MgMoO4 (P2/c)

MgMoO4 was modelled from CdWO4 (P2/c) by replacing W by Mo, then replacing Cd by Mg.

Method
LDA: plane-wave DFT (VASP), gave the structure
G0W0@PBE: many-body GW (VASP), at the LDA geometry
PET-OMat-S+D3(BJ): machine-learned potential, relaxed for itself

Computing times, on virtual CPUs of a shared server
Method | k-points | One run
LDA (VASP) | 5×4×5 | not given
r2SCAN (Quantum ESPRESSO) | 5×4×5 | 5.8 min on 6 CPUs
PBE0@PBE (GPAW) | 3×3×3 | not given
G0W0@PBE (VASP) | 2×2×2 | not given
PET-OMat-S+D3(BJ) | n/a | under 1 s on 1 CPU
One run is the wall time to compute the 12-atom cell from scratch, at fixed geometry with those k-points, plus any analysis of its bands, orbitals and charges, which differs between methods.

The G0W0@PBE gap is rough, as its k-mesh is coarse.

Structure
The crystal is monoclinic (P2/c). Its primitive cell in extended XYZ format, in Å:
12
Lattice="4.639 0 0.0487 0 5.6162 0 -0.0481 0 4.844" pbc="T T T"
O 3.63 0.596 0.347
O 0.985 0.596 2.124
O 0.961 5.021 4.546
O 3.606 5.021 2.769
O 3.409 2.134 2.933
O 1.157 2.134 4.382
O 1.181 3.482 1.96
O 3.433 3.482 0.511
Mg 2.283 3.784 3.657
Mg 2.307 1.832 1.235
Mo -0.036 1.051 3.633
Mo -0.012 4.565 1.211

Mg has 6 O at 2.02 to 2.12 Å; Mo has 6 O at 1.78 to 2.13 Å.

Properties
Property | Method and value
Band gap (eV) | LDA gives 2.55, G0W0@PBE gives 4.21
Formation energy (eV/atom) | LDA gives −2.690
Volume per atom (Å³) | LDA gives 10.52, PET-OMat-S+D3(BJ) gives 10.97
Mean static permittivity | LDA gives 14.3
Bulk modulus (GPa) | LDA gives 155, PET-OMat-S+D3(BJ) gives 137
Harmonic-mean electron mass (m_e) | LDA gives 1.833

In LDA the gap is indirect; the valence edge is mainly O p; the conduction edge is mainly Mo d.

Stability
At 0 K, LDA finds no imaginary vibration at the zone centre.